Computed properties of Ga4SeS3Te2 (Cm)

This crystal was built from Ga2Se2Te (I41md) by replacing 75% of the Se by S in an ordered pattern.

Structure relaxed by r2SCAN in our DFT code. Also run on that structure: the hybrid HSE06 (VASP) and the hybrid DSH (our DFT code). Relaxed separately: PBEsol (our DFT code).

Computing times, on virtual CPUs of a shared AMD EPYC server
Method | k-points | One run
r2SCAN (our DFT code) | 5×5×5 | 3.5 min on 1 CPU
PBEsol (our DFT code) | 5×5×5 | 1.9 min on 1 CPU
DSH (our DFT code) | 3×3×3 | 75 s on 2 CPUs
HSE06 (VASP) | 3×3×3 | not given
One run is the wall time to compute the 10-atom cell from scratch, at fixed geometry with those k-points, plus any analysis of its bands, orbitals and charges, which differs between methods. One run of DSH (our DFT code) leaves out the run for its permittivity.

Spin-orbit coupling is left out of the properties listed below, though the crystal holds Te. The formation energy's elemental references include the S8 molecule. DSH is the doubly screened hybrid on PBE, with full exact exchange at short range, a share 1/ε∞ at long range, and a range that follows from the valence electrons' density. By the cell's electronic permittivity in r2SCAN, 1/ε∞ is 16.8%.

Property | Method and value
Band gap (eV) | r2SCAN gives 2.36, HSE06 gives 2.90, PBEsol gives 1.83, DSH gives 3.37
Formation energy (eV/atom) | r2SCAN gives −0.691, PBEsol gives −0.549
Volume per atom (Å³) | r2SCAN gives 26.82, PBEsol gives 25.94
Mean static permittivity | r2SCAN gives 8.5, PBEsol gives 9.7
Harmonic-mean hole mass (m_e) | PBEsol gives 0.51
Long-wavelength refractive index | r2SCAN gives 2.44, PBEsol gives 2.64

In r2SCAN the gap is indirect; the valence edge is mainly Te p, Se p and S p.

At 0 K, r2SCAN finds no imaginary vibration at the zone centre.

Monoclinic, Cm (No. 8), with a = 12.472 Å, b = 7.201 Å, c = 7.179 Å, β = 123.7°
Ga 2a (0.9994, 0, 0.777), 4b (0.2471, 0.276, 0.246), 2a (0.9989, 0, 0.219)
Se 2a (0.7671, 0, 0.523)
S 4b (0.0272, 0.237, 0.025), 2a (0.7788, 0, 0.043)
Te 2a (0.4028, 0, 0.396), 2a (0.1536, 0, 0.647)